Relaxed structures: InGa3O6

A uniaxial stress strained InGa3O6 along [001]. Positive strain is tensile. Indices refer to the conventional cell of the ordered crystal (Cm). The atoms and the rest of the lattice relaxed, so that the only stress is the imposed one.

InGa3O6 (Cm), +0.8% uniaxial strain along [001], relaxed in PBE (VASP):
{"group": "Cm", "cell": {"a": 12.758, "b": 3.177, "c": 6.058, "beta": 103.19}, "sites": [["Ga", "2a", 0.0875, 0, 0.7939], ["Ga", "2a", 0.3464, 0, 0.6918], ["Ga", "2a", 0.4026, 0.5, 0.2002], ["In", "2a", 0.1554, 0.5, 0.3197], ["O", "2a", 0.0065, 0.5, 0.7406], ["O", "2a", 0.1658, 0, 0.0908], ["O", "2a", 0.1776, 0, 0.5832], ["O", "2a", 0.3328, 0.5, 0.447], ["O", "2a", 0.343, 0.5, 0.8869], ["O", "2a", 0.4823, 0, 0.2459]]}

InGa3O6 (Cm), +1.6% uniaxial strain along [001], relaxed in PBE (VASP):
{"group": "Cm", "cell": {"a": 12.711, "b": 3.176, "c": 6.106, "beta": 103.51}, "sites": [["Ga", "2a", 0.0989, 0, 0.801], ["Ga", "2a", 0.1533, 0.5, 0.3083], ["Ga", "2a", 0.4113, 0.5, 0.2052], ["In", "2a", 0.345, 0, 0.6802], ["O", "2a", 0.0186, 0.5, 0.7545], ["O", "2a", 0.1571, 0, 0.114], ["O", "2a", 0.167, 0, 0.5529], ["O", "2a", 0.3226, 0.5, 0.4172], ["O", "2a", 0.3336, 0.5, 0.9082], ["O", "2a", 0.4927, 0, 0.2586]]}

InGa3O6 (Cm), +2.4% uniaxial strain along [001], relaxed in PBE (VASP):
{"group": "Cm", "cell": {"a": 12.663, "b": 3.174, "c": 6.154, "beta": 103.81}, "sites": [["Ga", "2a", 0.1003, 0, 0.8021], ["Ga", "2a", 0.1531, 0.5, 0.3082], ["Ga", "2a", 0.4101, 0.5, 0.2043], ["In", "2a", 0.3453, 0, 0.6802], ["O", "2a", 0.0195, 0.5, 0.7551], ["O", "2a", 0.1572, 0, 0.1148], ["O", "2a", 0.1668, 0, 0.5527], ["O", "2a", 0.3228, 0.5, 0.4177], ["O", "2a", 0.3329, 0.5, 0.9073], ["O", "2a", 0.492, 0, 0.2577]]}

InGa3O6 (Cm), +2.4% uniaxial strain along [001], other dimensions held, relaxed in PBE (VASP):
{"group": "Cm", "cell": {"a": 12.821, "b": 3.177, "c": 6.154, "beta": 103.18}, "sites": [["Ga", "2a", 0.0981, 0, 0.8014], ["Ga", "2a", 0.1528, 0.5, 0.3088], ["Ga", "2a", 0.4115, 0.5, 0.2044], ["In", "2a", 0.3449, 0, 0.6787], ["O", "2a", 0.0184, 0.5, 0.7543], ["O", "2a", 0.1556, 0, 0.1138], ["O", "2a", 0.1675, 0, 0.5548], ["O", "2a", 0.3223, 0.5, 0.4157], ["O", "2a", 0.3362, 0.5, 0.9081], ["O", "2a", 0.4927, 0, 0.26]]}
